Relaxed structures from a DFT study of Sn on Pb's site in Pb2ZrTiO6 (R3m)

They can include metastable forms and reference structures, such as a clean host or a free molecule. Learned potentials proposed many of the starting structures, and made any amorphous part.

A periodic cell (O36Pb11SnTi6Zr6), relaxed in r2SCAN:
60
Lattice="5.7339 -6.621 -4.7477 -2.867 8.2762 -4.7477 5.7339 6.621 4.7477" pbc="T T T"
Sn 2.874 1.667 -9.286
O 4.186 2.427 -7.66
Ti 2.864 1.645 -6.204
O 5.728 -1.649 -5.323
O 4.297 0.825 -5.316
O 2.863 3.306 -5.32
O 1.44 5.797 -5.314
O 4.299 5.783 -5.312
O 7.141 5.753 -5.311
Pb 5.751 3.336 -4.781
Zr 5.74 0.001 -3.873
Zr 2.867 4.956 -3.879
Zr 8.597 4.96 -3.881
O 4.216 -0.886 -2.876
O 7.231 -0.906 -2.868
O 5.727 1.753 -2.863
O 1.336 4.107 -2.871
O 4.384 4.087 -2.865
O 7.09 4.083 -2.856
O 2.876 6.716 -2.871
O 8.613 6.75 -2.913
O 1.514 9.044 -2.855
O 4.225 9.048 -2.853
O 7.269 9.021 -2.91
Pb 5.772 -3.265 -2.447
Pb 2.866 1.648 -2.417
Pb 8.626 1.671 -2.424
Pb 0.03 6.587 -2.433
Pb 5.687 6.615 -2.418
Ti 2.872 -1.656 -1.5
Ti 8.61 -1.652 -1.498
Ti 0.005 3.297 -1.498
Ti 5.735 3.313 -1.498
Ti 2.867 8.279 -1.498
O 2.903 0.001 -0.576
O 8.552 0 -0.574
O 1.441 2.506 -0.566
O 4.301 2.485 -0.557
O 7.158 2.488 -0.551
O 10.02 2.508 -0.562
O 5.72 4.969 -0.561
O 1.439 7.441 -0.56
O 4.298 7.441 -0.559
O 7.169 7.439 -0.559
O 2.865 9.924 -0.553
O 4.328 12.372 -0.563
Pb 5.743 -0.017 -0.049
Pb 8.612 4.948 -0.041
Pb 2.859 4.958 -0.047
Pb 5.714 9.959 -0.038
Zr 2.888 1.652 0.869
Zr 8.592 1.653 0.865
Zr 5.73 6.618 0.905
O 2.839 3.396 1.876
O 8.603 3.4 1.874
O 4.198 5.72 1.873
O 7.253 5.72 1.872
O 5.719 8.393 1.864
O 4.373 10.718 1.882
Pb 5.755 3.363 2.323

A periodic cell (O36Pb11SnTi6Zr6, charge +2), relaxed in r2SCAN:
60
Lattice="5.7339 -6.621 -4.7477 -2.867 8.2762 -4.7477 5.7339 6.621 4.7477" pbc="T T T"
O 3.066 0.355 -8.107
O 4.27 2.624 -7.499
Ti 2.823 1.714 -6.171
O 4.294 0.779 -5.395
O 4.3 5.697 -5.295
O 7.146 5.757 -5.335
O 1.403 5.939 -5.219
O 5.545 -1.896 -5.062
O 2.676 3.185 -5.099
Pb 5.791 3.439 -4.824
Sn 6.025 -6.096 -4.43
Zr 5.649 0.062 -3.887
Zr 2.836 4.959 -3.859
Zr 8.638 5.003 -3.933
O 0.231 1.75 -2.98
O 3.033 -3.195 -2.934
O 7.108 -0.937 -2.851
O 5.887 1.808 -2.9
O 4.366 4.073 -2.855
O 3.038 6.73 -2.866
O 7.36 9.058 -2.89
O 7.055 4.308 -2.848
O 1.443 8.905 -2.843
O 4.212 9.213 -2.783
O 4.119 -0.697 -2.735
O 1.382 4.151 -2.611
Pb -0.027 6.873 -2.595
Pb 5.8 -3.068 -2.534
Pb 8.604 1.551 -2.489
Pb 2.731 1.722 -2.506
Pb 5.683 6.478 -2.508
Ti -0.002 3.373 -1.555
Ti 2.821 -1.69 -1.51
Ti 8.647 -1.667 -1.485
Ti 5.766 3.298 -1.533
Ti 2.855 8.256 -1.483
O 4.385 12.085 -0.674
O 10.353 1.833 -0.589
O 4.39 2.351 -0.58
O 7.308 2.606 -0.571
O 5.619 4.942 -0.556
O 1.474 7.275 -0.57
O 7.223 7.286 -0.647
O 8.355 -0.064 -0.492
O 1.391 2.331 -0.459
O 4.31 7.517 -0.514
O 2.738 9.876 -0.492
O 2.242 -0.124 -0.401
Pb 5.664 9.815 -0.153
Pb 5.882 -0.097 -0.117
Pb 8.55 4.988 -0.093
Pb 2.784 5.106 -0.099
Zr 8.621 1.628 0.863
Zr 3.029 1.795 0.871
Zr 5.708 6.571 0.868
O 2.909 3.477 1.862
O 7.153 5.576 1.866
O 4.104 5.907 1.936
O 4.303 10.601 2.003
Pb 5.867 3.28 2.245

A periodic cell (O36Pb11SnTi6Zr6, charge +1, atomic moments summing to 0.8 μB), relaxed in r2SCAN:
60
Lattice="5.7339 -6.621 -4.7477 -2.867 8.2762 -4.7477 5.7339 6.621 4.7477" pbc="T T T"
O 3.153 0.207 -7.788
O 4.193 2.626 -7.594
Ti 2.864 1.656 -6.187
O 5.647 -1.682 -5.261
O 4.349 0.899 -5.326
O 2.744 3.282 -5.288
O 4.332 5.728 -5.307
O 7.192 5.868 -5.301
O 1.415 5.906 -5.237
Pb 5.785 3.344 -4.796
Sn -2.537 8.403 -4.466
Zr 5.659 0.009 -3.85
Zr 2.868 4.939 -3.883
Zr 8.614 4.971 -3.912
O 7.339 8.942 -2.999
O 7.128 -0.966 -2.862
O 5.912 1.779 -2.884
O 4.367 4.018 -2.879
O 3.031 6.702 -2.87
O 4.09 -0.712 -2.769
O 1.347 4.143 -2.802
O 7.068 4.227 -2.832
O 1.471 8.929 -2.832
O 4.207 9.162 -2.835
Pb 5.934 -3.28 -2.499
Pb 8.534 1.651 -2.476
Pb 5.652 6.539 -2.468
Pb 0.056 6.594 -2.454
Pb 2.706 1.666 -2.441
Ti 2.887 -1.708 -1.513
Ti 8.66 -1.645 -1.496
Ti -0.052 3.309 -1.49
Ti 5.714 3.303 -1.51
Ti 2.87 8.283 -1.495
O 8.388 0.009 -0.563
O 4.316 2.353 -0.6
O 10.027 2.418 -0.593
O 5.618 4.954 -0.569
O 7.235 7.335 -0.593
O 4.342 7.505 -0.563
O 4.349 12.208 -0.627
O 2.426 -0.065 -0.451
O 1.361 2.449 -0.495
O 7.18 2.587 -0.52
O 1.512 7.315 -0.54
O 2.755 9.888 -0.508
Pb 5.873 -0.069 -0.075
Pb 8.515 4.927 -0.074
Pb 2.761 5.066 -0.074
Pb 5.715 9.943 -0.044
Zr 8.653 1.636 0.848
Zr 3.004 1.711 0.883
Zr 5.679 6.607 0.877
O 7.132 5.589 1.848
O 2.878 3.42 1.898
O 8.68 3.409 1.871
O 4.088 5.856 1.874
O 5.86 8.369 1.858
O 4.361 10.666 1.876
Pb 5.895 3.339 2.254

A periodic cell (O36Pb11SnTi6Zr6), relaxed in r2SCAN:
60
Lattice="5.7339 -6.621 -4.7477 -2.867 8.2762 -4.7477 5.7339 6.621 4.7477" pbc="T T T"
O 4.255 2.429 -7.601
Ti 2.853 1.621 -6.241
O 5.593 -1.652 -5.293
O 4.303 0.84 -5.314
O 2.89 3.32 -5.333
O 1.488 5.838 -5.314
O 4.359 5.753 -5.288
O 7.215 5.813 -5.324
Pb 3 -1.653 -4.817
Pb 5.627 3.32 -4.808
Pb 2.891 8.219 -4.772
Zr 5.838 -0.037 -3.912
Zr 2.827 4.912 -3.858
Zr 8.542 4.974 -3.88
O 3.026 -3.199 -2.863
O 4.178 -0.728 -2.876
O 5.573 1.717 -2.863
O 7.068 4.03 -2.853
O 4.386 4.115 -2.87
O 2.95 6.691 -2.875
O 8.667 6.717 -2.863
O 1.556 9.018 -2.886
O 7.291 9.065 -2.886
O 7.265 -0.931 -2.84
O 1.254 4.166 -2.833
O 4.287 9.002 -2.829
Pb 8.784 1.74 -2.475
Pb -0.076 6.606 -2.459
Pb 5.568 6.672 -2.469
Pb 5.716 -3.383 -2.442
Sn 3.28 1.454 -2.393
Ti 2.867 -1.693 -1.502
Ti 8.584 -1.637 -1.498
Ti 0.078 3.284 -1.493
Ti 5.786 3.332 -1.503
Ti 2.853 8.303 -1.503
O 2.907 0.026 -0.614
O 4.275 2.437 -0.626
O 10.017 2.475 -0.567
O 1.438 7.438 -0.565
O 7.166 7.418 -0.573
O 2.896 9.916 -0.556
O 8.627 -0.016 -0.538
O 7.14 2.491 -0.516
O 5.631 4.934 -0.524
O 4.294 7.434 -0.541
O 4.384 12.369 -0.505
O 1.366 2.518 -0.445
Pb 3.026 4.96 -0.067
Pb 5.629 9.962 -0.036
Zr 2.883 1.647 0.865
Zr 8.602 1.663 0.864
Zr 5.825 6.641 0.889
O 3.006 3.394 1.874
O 7.21 5.618 1.916
O 4.256 5.743 1.872
O 5.632 8.375 1.913
O 4.294 10.659 1.873
Pb 5.647 3.427 2.279
Pb 5.726 6.653 4.71

A periodic cell (O36Pb11SnTi6Zr6, charge +2), relaxed in r2SCAN:
60
Lattice="5.7339 -6.621 -4.7477 -2.867 8.2762 -4.7477 5.7339 6.621 4.7477" pbc="T T T"
O 4.187 2.374 -7.665
Ti 2.846 1.679 -6.257
O 2.837 3.334 -5.368
O 5.784 -1.665 -5.338
O 4.254 0.781 -5.308
O 7.202 5.793 -5.338
O 1.504 5.958 -5.327
O 4.403 5.72 -5.151
Pb 2.971 -1.467 -4.948
Pb 5.579 3.357 -4.887
Zr 5.759 -0.032 -3.89
Zr 8.558 4.943 -3.884
Zr 2.747 4.981 -3.913
O 4.243 -1.073 -3.01
O 6.887 4.01 -2.98
O 1.12 4.205 -3.01
O 7.19 8.946 -2.857
O 4.241 9.005 -2.883
O 7.188 -0.922 -2.771
O 2.828 6.661 -2.787
O 8.522 6.651 -2.835
O 1.465 8.982 -2.845
O 5.312 1.584 -2.669
O 3.976 3.752 -2.748
Pb 5.656 -3.189 -2.506
Pb 8.859 1.619 -2.494
Pb 0.004 6.607 -2.485
Pb 5.728 6.817 -2.511
Sn 3.387 1.939 -1.988
Ti 2.85 -1.667 -1.608
Ti 0.028 3.327 -1.59
Ti 8.577 -1.657 -1.475
Ti 2.857 8.265 -1.478
Ti 5.908 3.395 -1.445
O 3.071 0.242 -0.867
O 1.733 2.547 -0.877
O 7.27 2.571 -0.567
O 5.72 5.002 -0.604
O 2.923 9.962 -0.603
O 8.659 -0.014 -0.546
O 10.203 2.435 -0.47
O 4.287 7.467 -0.532
O 7.171 7.451 -0.533
O 4.374 12.51 -0.452
O 1.427 7.521 -0.449
O 4.431 2.571 -0.344
Pb 5.645 9.92 -0.163
Pb 11.378 -0.073 -0.073
Pb 5.743 -0.033 -0.035
Pb 2.957 5.013 -0.042
Zr 8.619 1.688 0.865
Zr 5.801 6.634 0.872
Zr 2.851 1.648 0.971
O 2.824 3.376 1.933
O 4.222 5.744 1.871
O 7.251 5.658 1.869
O 5.623 8.375 1.871
O 4.216 10.631 1.996
O 8.618 3.308 2.063
Pb 5.732 3.355 2.284

A periodic cell (O36Pb11SnTi6Zr6, charge +1, atomic moments summing to 0.8 μB), relaxed in r2SCAN:
60
Lattice="5.7339 -6.621 -4.7477 -2.867 8.2762 -4.7477 5.7339 6.621 4.7477" pbc="T T T"
O 4.252 2.421 -7.604
Ti 2.843 1.62 -6.239
O 5.572 -1.66 -5.277
O 4.309 0.844 -5.329
O 2.89 3.323 -5.329
O 4.377 5.737 -5.273
O 7.225 5.825 -5.334
O 1.495 5.874 -5.318
Pb 2.985 -1.606 -4.843
Pb 5.57 3.321 -4.833
Pb 2.938 8.19 -4.75
Zr 5.88 -0.056 -3.967
Zr 8.537 4.969 -3.882
Zr 2.817 4.905 -3.845
O 3.053 -3.17 -2.862
O 4.128 -0.626 -2.89
O 5.525 1.693 -2.855
O 7.041 4.029 -2.864
O 4.347 4.061 -2.861
O 2.979 6.69 -2.868
O 8.657 6.705 -2.852
O 1.551 9.007 -2.889
O 7.278 9.064 -2.871
O 7.236 -0.947 -2.826
O 1.244 4.173 -2.824
O 4.29 9.021 -2.827
Pb 8.802 1.727 -2.48
Pb -0.12 6.613 -2.503
Pb 5.564 6.719 -2.479
Pb 5.722 -3.389 -2.436
Sn 3.489 1.335 -2.289
Ti 2.843 -1.739 -1.516
Ti 8.582 -1.633 -1.493
Ti 0.086 3.271 -1.494
Ti 5.82 3.37 -1.516
Ti 2.861 8.317 -1.507
O 2.899 0.074 -0.671
O 4.263 2.409 -0.653
O 10.027 2.446 -0.573
O 1.455 7.435 -0.555
O 2.89 9.931 -0.568
O 8.613 -0.019 -0.518
O 1.385 2.531 -0.452
O 7.144 2.51 -0.52
O 5.619 4.931 -0.523
O 7.185 7.414 -0.542
O 4.306 7.456 -0.543
O 4.391 12.383 -0.484
Pb 3.039 4.958 -0.076
Pb 5.622 9.929 -0.026
Zr 2.867 1.648 0.887
Zr 8.609 1.68 0.859
Zr 5.816 6.637 0.898
O 3.02 3.388 1.879
O 7.194 5.62 1.925
O 4.229 5.766 1.874
O 5.658 8.377 1.916
O 4.278 10.65 1.881
Pb 5.615 3.412 2.259
Pb 5.706 6.657 4.701

A periodic cell (O36Pb11SnTi6Zr6, charge +2), relaxed in r2SCAN:
60
Lattice="5.7339 -6.621 -4.7477 -2.867 8.2762 -4.7477 5.7339 6.621 4.7477" pbc="T T T"
Sn 3.019 1.958 -9.103
O 3.124 0.281 -7.889
O 4.067 2.784 -7.561
Ti 2.813 1.69 -6.129
O 4.31 0.926 -5.31
O 4.307 5.699 -5.254
O 7.197 5.916 -5.276
O 2.601 3.262 -5.185
O 1.354 6.001 -5.16
O 5.514 -1.791 -5.131
Pb 5.814 3.358 -4.811
Zr 2.851 4.952 -3.853
Zr 8.64 4.969 -3.881
Zr 5.597 0.002 -3.847
O 3.083 -3.205 -2.86
O 7.114 -0.964 -2.854
O 0.248 1.74 -2.89
O 5.964 1.785 -2.877
O 7.194 8.838 -2.893
O 4.294 3.985 -2.777
O 1.22 4.266 -2.77
O 7.014 4.31 -2.845
O 2.985 6.704 -2.822
O 1.364 8.865 -2.849
O 4.151 9.202 -2.794
O 4.088 -0.614 -2.625
Pb 5.86 -3.183 -2.492
Pb 2.704 1.603 -2.46
Pb 8.464 1.616 -2.516
Pb 5.684 6.575 -2.482
Pb 0.077 6.683 -2.523
Ti 2.821 -1.776 -1.57
Ti 8.624 -1.628 -1.459
Ti 0.048 3.338 -1.479
Ti 5.676 3.308 -1.527
Ti 2.837 8.263 -1.475
O 7.371 2.663 -0.562
O 7.227 7.271 -0.584
O 4.353 12.127 -0.622
O 8.342 -0.006 -0.516
O 2.046 0.053 -0.451
O 4.453 2.265 -0.52
O 1.602 2.739 -0.538
O 5.651 4.925 -0.53
O 1.461 7.279 -0.545
O 4.306 7.532 -0.51
O 2.635 9.889 -0.488
O 10.51 1.855 -0.421
Pb 8.38 4.923 -0.184
Pb 5.765 -0.092 -0.108
Pb 2.74 5.061 -0.074
Pb 5.709 9.899 -0.036
Zr 8.552 1.616 0.881
Zr 2.94 1.757 0.869
Zr 5.659 6.602 0.904
O 7.128 5.529 1.836
O 2.938 3.421 1.943
O 4.117 5.868 1.96
O 4.234 10.542 2.033
Pb 5.718 3.362 2.292

A periodic cell (O36Pb11SnTi6Zr6, charge +2), relaxed in r2SCAN:
60
Lattice="5.7339 -6.621 -4.7477 -2.867 8.2762 -4.7477 5.7339 6.621 4.7477" pbc="T T T"
O 1.874 2.408 -8.088
O 4.474 2.294 -7.528
Ti 2.915 1.585 -6.204
O 2.924 3.29 -5.379
O 4.15 5.883 -5.353
O 5.881 -1.763 -5.257
O 4.196 0.69 -5.21
O 6.968 5.586 -5.248
O 1.138 5.671 -5.082
Pb 5.705 3.317 -4.83
Sn -2.236 8.23 -4.458
Zr 5.692 -0.036 -3.872
Zr 2.839 4.895 -3.891
Zr 8.574 4.942 -3.922
O -1.177 4.259 -2.95
O 7.297 -0.81 -2.91
O 5.768 1.725 -2.854
O 4.5 4.167 -2.932
O 8.717 6.754 -2.927
O 4.468 8.837 -2.86
O 7.238 3.996 -2.791
O 2.807 6.671 -2.846
O 1.746 9.219 -2.816
O 4.323 -0.98 -2.656
O 1.545 3.904 -2.67
Pb 5.953 -3.348 -2.576
Pb 2.674 1.615 -2.46
Pb 8.418 1.617 -2.535
Pb 0.094 6.453 -2.486
Pb 5.651 6.59 -2.53
Ti 2.965 -1.686 -1.561
Ti -0.12 3.245 -1.561
Ti 8.637 -1.67 -1.522
Ti 5.708 3.274 -1.516
Ti 2.892 8.257 -1.522
O 9.825 2.673 -0.677
O 7.12 7.507 -0.674
O 8.521 -0.02 -0.613
O 4.162 2.585 -0.626
O 4.267 7.309 -0.571
O 3.169 9.982 -0.573
O 3.91 12.972 -0.604
O 1.051 1.919 -0.493
O 7.061 2.387 -0.481
O 5.859 4.915 -0.546
O 1.46 7.529 -0.532
O 2.764 -0.026 -0.443
Pb 8.428 4.951 -0.211
Pb 5.684 9.848 -0.159
Pb 5.981 -0.105 -0.131
Pb 2.791 5.017 -0.149
Zr 8.697 1.631 0.807
Zr 3.111 1.65 0.9
Zr 5.679 6.591 0.856
O 2.644 3.377 1.836
O 7.341 5.842 1.771
O 5.651 8.382 1.795
O 8.432 3.332 2.023
O 4.3 5.588 1.95
Pb 5.835 3.421 2.239

A periodic cell (O36Pb11SnTi6Zr6, charge +1, atomic moments summing to 0.8 μB), relaxed in r2SCAN:
60
Lattice="5.7339 -6.621 -4.7477 -2.867 8.2762 -4.7477 5.7339 6.621 4.7477" pbc="T T T"
O 3.978 2.429 -7.798
Ti 2.844 1.619 -6.224
O 4.24 0.768 -5.366
O 7.141 5.655 -5.386
O 1.422 5.769 -5.352
O 5.658 -1.753 -5.25
O 2.765 3.235 -5.29
O 4.349 5.755 -5.223
Pb 5.827 3.295 -4.864
Pb 2.941 -1.613 -4.84
Sn 8.153 8.424 -4.519
Zr 5.794 -0.035 -3.87
Zr 2.868 4.925 -3.924
Zr 8.597 4.937 -3.938
O 8.345 6.805 -3.071
O 4.219 -0.872 -2.888
O 5.689 1.752 -2.923
O 1.211 4.157 -2.918
O 6.941 4.204 -2.911
O 2.719 6.667 -2.882
O 7.284 -0.861 -2.782
O 4.231 3.997 -2.779
O 1.339 8.958 -2.849
O 4.068 9.063 -2.833
O 7.118 9.111 -2.827
Pb 5.442 -3.35 -2.545
Pb 3.009 1.671 -2.501
Pb 8.802 1.661 -2.487
Pb 5.78 6.47 -2.501
Pb 0.144 6.606 -2.508
Ti 2.774 -1.671 -1.523
Ti 8.534 -1.73 -1.517
Ti 0.074 3.293 -1.522
Ti 5.734 3.268 -1.536
Ti 2.858 8.234 -1.499
O 1.551 2.534 -0.673
O 7.246 2.476 -0.66
O 2.934 -0.057 -0.572
O 1.386 7.332 -0.594
O 7.164 7.315 -0.613
O 4.339 12.27 -0.557
O 10.252 2.188 -0.478
O 4.383 2.346 -0.533
O 5.648 4.891 -0.547
O 4.22 7.387 -0.533
O 2.708 9.817 -0.473
O 8.871 -0.113 -0.428
Pb 5.478 -0.083 -0.097
Pb 2.958 4.989 -0.098
Pb 5.731 9.959 -0.075
Zr 2.76 1.626 0.827
Zr 8.377 1.643 0.866
Zr 5.767 6.596 0.861
O 8.706 3.384 1.816
O 5.699 8.365 1.819
O 2.905 3.366 1.86
O 4.267 5.679 1.873
O 7.246 5.657 1.878
O 4.208 10.598 1.983
Pb 5.512 3.408 2.214

A periodic cell (O36Pb11SnTi6Zr6, charge +1, atomic moments summing to 0.8 μB), relaxed in r2SCAN:
60
Lattice="5.7339 -6.621 -4.7477 -2.867 8.2762 -4.7477 5.7339 6.621 4.7477" pbc="T T T"
Sn 3.084 1.685 -9.215
O 3.14 0.185 -7.752
O 4.085 2.665 -7.66
Ti 2.831 1.681 -6.184
O 5.577 -1.643 -5.288
O 4.329 0.986 -5.313
O 2.677 3.318 -5.31
O 4.321 5.736 -5.305
O 7.205 5.991 -5.281
O 1.398 5.977 -5.246
Pb 5.743 3.329 -4.813
Zr 5.635 0.025 -3.87
Zr 2.852 4.975 -3.894
Zr 8.585 4.957 -3.913
O 7.239 8.86 -2.997
O 7.09 -0.985 -2.885
O 0.163 1.763 -2.876
O 5.915 1.79 -2.891
O 4.293 3.985 -2.871
O 1.26 4.246 -2.861
O 7.003 4.269 -2.856
O 3.01 6.73 -2.865
O 1.412 8.922 -2.859
O 4.153 9.212 -2.858
O 4.056 -0.661 -2.777
Pb 5.886 -3.235 -2.511
Pb 2.719 1.676 -2.465
Pb 8.517 1.681 -2.488
Pb 0.045 6.59 -2.473
Pb 5.653 6.607 -2.475
Ti 2.851 -1.689 -1.532
Ti 8.632 -1.61 -1.498
Ti -0.044 3.32 -1.49
Ti 5.685 3.336 -1.525
Ti 2.837 8.294 -1.506
O 8.339 0.043 -0.586
O 4.35 2.331 -0.581
O 10.103 2.364 -0.553
O 5.575 4.973 -0.579
O 1.489 7.336 -0.551
O 7.217 7.337 -0.588
O 4.327 7.577 -0.56
O 4.331 12.228 -0.618
O 2.343 -0.014 -0.493
O 1.467 2.659 -0.54
O 7.21 2.658 -0.547
O 2.673 9.934 -0.546
Pb 5.813 -0.012 -0.088
Pb 2.73 5.043 -0.093
Pb 8.471 4.955 -0.095
Pb 5.699 9.964 -0.046
Zr 8.616 1.664 0.839
Zr 2.94 1.726 0.863
Zr 5.649 6.629 0.876
O 7.097 5.575 1.823
O 2.896 3.422 1.918
O 8.699 3.426 1.876
O 4.058 5.894 1.874
O 4.284 10.611 1.883
Pb 5.822 3.345 2.249

A periodic cell (O36Pb11SnTi6Zr6), relaxed in r2SCAN:
60
Lattice="5.7339 -6.621 -4.7477 -2.867 8.2762 -4.7477 5.7339 6.621 4.7477" pbc="T T T"
Sn 2.815 1.637 -9.264
O 4.197 2.412 -7.608
Ti 2.937 1.659 -6.172
O 5.729 -1.65 -5.299
O 2.818 3.291 -5.262
O 1.517 5.832 -5.299
O 4.387 5.753 -5.26
O 7.208 5.78 -5.294
O 4.317 0.838 -5.243
Pb 3.003 -1.661 -4.782
Pb 0.082 3.333 -4.776
Pb 5.826 3.335 -4.761
Zr 5.837 0.016 -3.855
Zr 8.667 4.947 -3.877
Zr 2.939 4.974 -3.872
O 4.329 -0.906 -2.853
O 1.332 4.184 -2.868
O 8.578 6.733 -2.883
O 7.271 9.005 -2.891
O 3.037 -3.23 -2.831
O 7.296 -0.95 -2.841
O 5.804 1.755 -2.832
O 4.363 4.022 -2.816
O 7.073 4.165 -2.85
O 2.84 6.727 -2.841
O 1.536 9.086 -2.849
O 4.237 9.07 -2.801
Pb 5.627 -3.194 -2.456
Pb 2.992 1.693 -2.412
Pb 8.772 1.655 -2.411
Pb 0.184 6.565 -2.433
Pb 5.886 6.592 -2.41
Ti 2.852 -1.655 -1.48
Ti 8.626 -1.644 -1.468
Ti 0.066 3.301 -1.481
Ti 5.808 3.314 -1.472
Ti 2.957 8.256 -1.475
O 1.539 2.556 -0.558
O 1.479 7.418 -0.552
O 7.2 7.414 -0.554
O 3.009 0.003 -0.541
O 8.646 0 -0.539
O 4.399 2.449 -0.516
O 7.246 2.528 -0.537
O 10.115 2.478 -0.518
O 5.728 4.968 -0.525
O 4.332 7.464 -0.498
O 2.821 9.923 -0.53
O 4.42 12.366 -0.48
Pb 5.649 -0.005 -0.05
Pb 2.989 4.971 -0.024
Zr 2.852 1.642 0.883
Zr 8.58 1.65 0.89
Zr 5.826 6.604 0.936
O 3.043 3.39 1.896
O 7.357 5.72 1.908
O 4.258 5.778 1.898
O 5.809 8.395 1.887
O 4.364 10.645 1.929
Pb 5.582 3.243 2.29

A periodic cell (O36Pb11SnTi6Zr6, charge +1, atomic moments summing to 0.8 μB), relaxed in r2SCAN:
60
Lattice="5.7339 -6.621 -4.7477 -2.867 8.2762 -4.7477 5.7339 6.621 4.7477" pbc="T T T"
Sn 2.942 1.826 -9.205
O 3.083 0.213 -7.75
O 4.036 2.691 -7.663
Ti 2.833 1.659 -6.163
O 4.338 0.952 -5.309
O 2.661 3.296 -5.267
O 4.307 5.707 -5.274
O 7.168 5.886 -5.268
O 5.592 -1.712 -5.216
O 1.394 5.963 -5.208
Pb 5.808 3.358 -4.797
Zr 2.867 4.944 -3.851
Zr 8.62 4.972 -3.864
Zr 5.637 0.009 -3.844
O 7.111 -0.98 -2.85
O 0.203 1.743 -2.869
O 5.949 1.777 -2.864
O 7.173 8.849 -2.906
O 4.306 3.974 -2.803
O 1.249 4.237 -2.827
O 7.011 4.275 -2.841
O 2.991 6.71 -2.84
O 1.37 8.885 -2.811
O 4.12 9.2 -2.82
O 4.082 -0.677 -2.73
Pb 5.825 -3.246 -2.469
Pb 8.499 1.65 -2.463
Pb 0.081 6.63 -2.464
Pb 5.697 6.586 -2.456
Pb 2.712 1.611 -2.448
Ti 2.832 -1.682 -1.48
Ti 8.61 -1.637 -1.469
Ti -0.005 3.309 -1.462
Ti 5.687 3.313 -1.502
Ti 2.851 8.272 -1.47
O 7.297 2.648 -0.553
O 1.538 2.655 -0.553
O 7.235 7.301 -0.553
O 4.343 12.188 -0.581
O 2.369 -0.016 -0.485
O 8.349 -0.004 -0.528
O 4.415 2.307 -0.518
O 5.635 4.945 -0.533
O 1.488 7.295 -0.531
O 4.331 7.546 -0.528
O 2.666 9.897 -0.493
O 10.293 2.144 -0.447
Pb 5.795 -0.067 -0.064
Pb 8.442 4.942 -0.063
Pb 2.728 5.018 -0.056
Pb 5.725 9.94 -0.018
Zr 2.93 1.705 0.87
Zr 8.57 1.659 0.888
Zr 5.646 6.603 0.909
O 2.898 3.4 1.93
O 8.728 3.415 1.895
O 7.119 5.573 1.86
O 4.09 5.849 1.927
O 4.259 10.562 1.981
Pb 5.767 3.357 2.317

A periodic cell (O78Pb25SnTi13Zr13), relaxed in r2SCAN:
130
Lattice="11.4679 -3.3105 4.7477 8.6009 1.6552 -9.4954 2.867 8.2762 9.4954" pbc="T T T"
Sn 8.605 1.658 -9.279
O 9.918 2.426 -7.663
Ti 8.602 1.65 -6.195
O 7.163 0.822 -5.319
O 10.04 0.824 -5.316
O 12.901 0.821 -5.314
O 15.765 0.829 -5.306
O 8.601 3.313 -5.321
Pb 11.488 3.319 -4.768
Zr 11.479 -0.006 -3.859
Zr 17.193 0.005 -3.875
Zr 8.603 4.97 -3.859
O 12.99 -0.884 -2.858
O 15.688 -0.878 -2.858
O 18.743 -0.901 -2.915
O 17.201 1.745 -2.859
O 5.732 1.753 -2.867
O 11.471 1.752 -2.87
O 7.08 4.085 -2.871
O 10.121 4.083 -2.868
O 12.817 4.089 -2.867
Pb 8.605 1.655 -2.42
Pb 14.34 1.66 -2.426
Pb 11.475 6.638 -2.421
Ti 14.33 -1.657 -1.488
Ti 5.737 3.312 -1.499
Ti 11.47 3.307 -1.497
Ti 17.203 3.307 -1.494
O 2.909 -0.001 -0.57
O 8.602 0 -0.565
O 14.336 -0.001 -0.561
O 4.301 2.487 -0.562
O 7.168 2.482 -0.569
O 10.03 2.483 -0.571
O 12.905 2.483 -0.568
O 15.769 2.476 -0.566
O 18.638 2.477 -0.567
O 11.467 4.959 -0.56
O 17.198 4.966 -0.569
O 10.011 7.409 -0.569
O 12.925 7.403 -0.572
Pb 5.735 -0.01 -0.033
Pb 11.467 0.009 -0.029
Pb 17.188 0.006 -0.021
Pb 8.602 4.979 -0.032
Pb 14.335 4.979 -0.033
Zr 2.884 1.66 0.872
Zr 8.599 1.658 0.882
Zr 14.335 1.66 0.886
Zr 11.467 6.609 0.872
Zr 17.206 6.618 0.881
O 11.479 8.403 1.835
O 11.466 -1.535 1.869
O 4.383 0.776 1.887
O 7.08 0.778 1.884
O 10.121 0.79 1.877
O 12.81 0.791 1.877
O 15.852 0.774 1.88
O 2.866 3.403 1.889
O 8.602 3.413 1.881
O 14.332 3.415 1.884
O 20.057 3.406 1.882
O 7.254 5.749 1.881
O 9.951 5.747 1.887
O 12.981 5.746 1.888
O 18.711 5.727 1.878
O 15.676 5.754 1.881
Pb 8.617 -1.656 2.329
Pb 14.328 -1.656 2.328
Pb 5.738 3.315 2.325
Pb 11.469 3.305 2.321
Pb 17.218 3.317 2.32
Pb 14.371 8.247 2.317
Pb 8.558 8.263 2.317
Ti 5.734 0.001 3.251
Ti 11.47 -0.002 3.255
Ti 8.604 4.964 3.251
Ti 14.334 4.962 3.253
Ti 20.073 4.969 3.258
O 10.011 -0.789 4.177
O 12.922 -0.788 4.177
O 5.729 1.656 4.181
O 11.467 1.666 4.178
O 17.202 1.656 4.182
O 4.301 4.138 4.186
O 7.166 4.132 4.178
O 10.035 4.141 4.188
O 12.899 4.139 4.187
O 15.769 4.138 4.182
O 18.625 4.135 4.179
O 8.6 6.623 4.18
O 14.334 6.623 4.182
O 20.017 6.621 4.177
Pb 8.615 1.649 4.716
Pb 14.327 1.649 4.717
Pb 5.736 6.617 4.723
Pb 11.471 6.606 4.731
Pb 17.216 6.613 4.721
Zr 5.74 3.308 5.634
Zr 11.469 3.31 5.632
Zr 17.198 3.308 5.628
Zr 8.6 8.271 5.638
O 7.255 2.423 6.63
O 9.951 2.423 6.628
O 12.982 2.422 6.633
O 15.677 2.431 6.633
O 5.751 5.059 6.627
O 11.473 5.063 6.634
O 17.209 5.06 6.634
O 4.399 7.382 6.618
O 7.088 7.389 6.625
O 10.124 7.396 6.628
O 12.819 7.396 6.631
Pb 11.485 0.04 7.062
Pb 8.599 4.974 7.068
Pb 14.338 4.972 7.087
Ti 14.34 1.661 8.006
Ti 5.735 6.623 8.004
Ti 11.475 6.62 8.005
O 12.899 0.827 8.932
O 14.333 3.315 8.938
O 7.176 5.788 8.925
O 10.037 5.791 8.933
O 12.905 5.79 8.94
O 15.764 5.789 8.941
O 18.635 5.788 8.933
Pb 11.467 3.31 9.469
Zr 14.335 4.967 10.412
O 12.796 4.077 11.366
O 8.597 6.719 11.377
